Relaxed structures: LaY

Films of LaY with (10-10) faces were cut to different thicknesses. Each has the bulk's composition, and bare surfaces. The in-plane lattice was held at the bulk's, and all atoms relaxed.

LaY (P63/mmc), relaxed in PBE (VASP):
{"group": "P6_3/mmc", "cell": {"a": 3.68, "c": 11.925}, "sites": [["La", "2d", "1/3", "2/3", 0.75], ["Y", "2a", 0, 0, 0]]}

The (10-10) surface of LaY (P63/mmc), 6.4 Å film, relaxed in PBE (VASP):
8
Lattice="3.6804 0 0 0 11.9252 0 0 0 18.3122" pbc="T T F"
La 0 8.944 6.573
Y 1.84 6.011 7.724
Y 1.84 11.877 7.724
La 0 2.981 8.735
La 1.84 8.944 9.577
Y 0 0.048 10.588
Y 0 5.914 10.588
La 1.84 2.981 11.739

The (10-10) surface of LaY (P63/mmc), 9.6 Å film, relaxed in PBE (VASP):
12
Lattice="3.6804 0 0 0 11.9252 0 0 0 21.4995" pbc="T T F"
La 0 8.944 6.675
Y 1.84 5.995 7.683
Y 1.84 11.893 7.683
La 0 2.981 8.688
La 1.84 8.944 9.751
Y 0 0 10.75
Y 0 5.963 10.75
La 1.84 2.981 11.749
La 0 8.944 12.812
Y 1.84 0.032 13.816
Y 1.84 5.931 13.816
La 0 2.981 14.824

The (10-10) surface of LaY (P63/mmc), 12.7 Å film, relaxed in PBE (VASP):
16
Lattice="3.6804 0 0 0 11.9252 0 0 0 24.6868" pbc="T T F"
La 0 8.944 6.617
Y 1.84 5.998 7.702
Y 1.84 11.889 7.702
La 0 2.981 8.75
La 1.84 8.944 9.689
Y 0 5.969 10.708
Y 0 11.919 10.708
La 1.84 2.981 11.774
La 0 8.944 12.913
Y 1.84 0.006 13.979
Y 1.84 5.956 13.979
La 0 2.981 14.998
La 1.84 8.944 15.937
Y 0 0.036 16.985
Y 0 5.927 16.985
La 1.84 2.981 18.069
